Hg3Se2Te (P-3m1)

This crystal was modelled from Pb3Se2Te (P-3m1; itself made from PbSe by substitution) by replacing Pb by Hg.

How was it computed?
VASP relaxed the cell in r2SCAN, with PBE PAW potentials (Se, Te, Hg), a 450 eV cutoff, Gaussian smearing of 0.1 eV. A copy was also relaxed with PBE (VASP) and the machine-learned potential PET-OMat-S.

Computing times, on virtual CPUs of a shared server
Method | k-points | One run
r2SCAN (VASP) | 10×10×4 | not given
r2SCAN (GPAW) | 10×10×4 | 2.6 min on 8 CPUs
PBE (VASP) | 10×10×4 | not given
MS2 (VASP) | 10×10×4 | not given
HSE06 (VASP) | 6×6×2 | not given
PET-OMat-S | n/a | under 1 s on 1 CPU
One run is the wall time to compute the 6-atom cell from scratch, at fixed geometry with those k-points, plus any analysis of its bands, orbitals and charges, which differs between methods.

A machine-learned potential finds that this structure, once disturbed, distorts and gains at least 132 meV per atom. The density of states is a broadened average over interpolated bands, and can be 20% or more from the value at the Fermi level itself.

What does the calculation predict?
Property | r2SCAN | PBE | PET-OMat-S
Formation energy (eV/atom) | −0.075 | −0.029 | −0.020
Volume per atom (Å³) | 25.25 | 25.95 | 26.01
Density of states at E_F (states/eV per atom) | 0.45 | 0.50 | n/a

It has no band gap in r2SCAN, and the states at the Fermi level are mainly Se p and Te p. In GPAW, r2SCAN gives a formation energy of −0.117 eV/atom. With 13×13×5 k-points in place of 10×10×4, r2SCAN gives a density of states at E_F of 0.50 states/eV per atom.

What is known of its stability?
At 0 K, PBE finds a vibration that is very soft or unstable.

Where are the atoms?
data_Hg3Se2Te
_symmetry_space_group_name_H-M 'P-3m1'
_symmetry_Int_Tables_number 164
_cell_length_a 4.138
_cell_length_b 4.138
_cell_length_c 10.216
_cell_angle_alpha 90
_cell_angle_beta 90
_cell_angle_gamma 120
loop_
_atom_site_label
_atom_site_fract_x
_atom_site_fract_y
_atom_site_fract_z
Se1 0.3333 0.6667 0.1609
Te1 0 0 0.5
Hg1 0 0 0
Hg2 0.6667 0.3333 0.3185